Relaxed structures: ScBiSe3

In ScBiSe3, every Bi atom was replaced by Y, In or La. Each began in the structure of ScBiSe3, and the atoms and the lattice relaxed within its symmetry.

ScBiSe3 (P21/m), relaxed in LDA (CP2K):
{"group": "P2_1/m", "cell": {"a": 6.583, "b": 3.924, "c": 10.3, "beta": 99.78}, "sites": [["Bi", "2e", 0.1499, 0.75, 0.1492], ["Sc", "2e", 0.2673, 0.75, 0.5132], ["Se", "2e", 0.0538, 0.25, 0.3621], ["Se", "2e", 0.2703, 0.25, 0.9858], ["Se", "2e", 0.4599, 0.25, 0.6543]]}

ScYSe3 (P21/m), relaxed in r2SCAN (our DFT code):
{"group": "P2_1/m", "cell": {"a": 6.726, "b": 4.002, "c": 10.165, "beta": 99.87}, "sites": [["Sc", "2e", 0.2673, 0.75, 0.5193], ["Se", "2e", 0.0569, 0.25, 0.3546], ["Se", "2e", 0.2462, 0.25, 0.9873], ["Se", "2e", 0.4688, 0.25, 0.6556], ["Y", "2e", 0.1498, 0.75, 0.1479]]}

ScYSe3 (P21/m), relaxed in LDA (CP2K):
{"group": "P2_1/m", "cell": {"a": 6.521, "b": 3.903, "c": 9.839, "beta": 98.9}, "sites": [["Sc", "2e", 0.2646, 0.75, 0.5153], ["Se", "2e", 0.0579, 0.25, 0.3491], ["Se", "2e", 0.2473, 0.25, 0.9715], ["Se", "2e", 0.4599, 0.25, 0.6597], ["Y", "2e", 0.1647, 0.75, 0.1431]]}

ScInSe3 (P21/m), relaxed in LDA (CP2K):
{"group": "P2_1/m", "cell": {"a": 6.468, "b": 3.893, "c": 9.666, "beta": 103.09}, "sites": [["In", "2e", 0.1582, 0.75, 0.1363], ["Sc", "2e", 0.2605, 0.75, 0.5089], ["Se", "2e", 0.042, 0.25, 0.3454], ["Se", "2e", 0.2565, 0.25, 0.9799], ["Se", "2e", 0.4717, 0.25, 0.6654]]}

ScLaSe3 (P21/m), relaxed in r2SCAN (our DFT code):
{"group": "P2_1/m", "cell": {"a": 6.229, "b": 4.181, "c": 10.547, "beta": 92.48}, "sites": [["La", "2e", 0.2525, 0.75, 0.1345], ["Sc", "2e", 0.254, 0.75, 0.5102], ["Se", "2e", 0.089, 0.25, 0.3486], ["Se", "2e", 0.2441, 0.25, 0.9463], ["Se", "2e", 0.4192, 0.25, 0.6405]]}

ScLaSe3 (P21/m), relaxed in LDA (CP2K):
{"group": "P2_1/m", "cell": {"a": 6.065, "b": 4.079, "c": 10.328, "beta": 92.44}, "sites": [["La", "2e", 0.26, 0.75, 0.1337], ["Sc", "2e", 0.2525, 0.75, 0.5061], ["Se", "2e", 0.0869, 0.25, 0.3442], ["Se", "2e", 0.2425, 0.25, 0.9395], ["Se", "2e", 0.4116, 0.25, 0.6415]]}

ScYSe3 (P21/m), held on the lattice of ScBiSe3, relaxed in PBEsol (our DFT code):
{"group": "P2_1/m", "cell": {"a": 6.642, "b": 3.951, "c": 10.526, "beta": 101.15}, "sites": [["Sc", "2e", 0.2684, 0.75, 0.5152], ["Se", "2e", 0.0482, 0.25, 0.3558], ["Se", "2e", 0.253, 0.25, 0.009], ["Se", "2e", 0.4732, 0.25, 0.6519], ["Y", "2e", 0.1276, 0.75, 0.1538]]}

ScYSe3 (P21/m), held on the lattice of ScBiSe3, relaxed in r2SCAN (our DFT code):
{"group": "P2_1/m", "cell": {"a": 6.751, "b": 3.996, "c": 10.727, "beta": 102.08}, "sites": [["Sc", "2e", 0.2681, 0.75, 0.5161], ["Se", "2e", 0.045, 0.25, 0.3566], ["Se", "2e", 0.2498, 0.25, 0.0138], ["Se", "2e", 0.4771, 0.25, 0.6486], ["Y", "2e", 0.1256, 0.75, 0.1544]]}

ScYSe3 (P21/m), held on the lattice of ScBiSe3, relaxed in LDA (CP2K):
{"group": "P2_1/m", "cell": {"a": 6.585, "b": 3.924, "c": 10.299, "beta": 99.78}, "sites": [["Sc", "2e", 0.2689, 0.75, 0.5158], ["Se", "2e", 0.0532, 0.25, 0.3552], ["Se", "2e", 0.2516, 0.25, 0.9985], ["Se", "2e", 0.4684, 0.25, 0.6549], ["Y", "2e", 0.1365, 0.75, 0.1512]]}
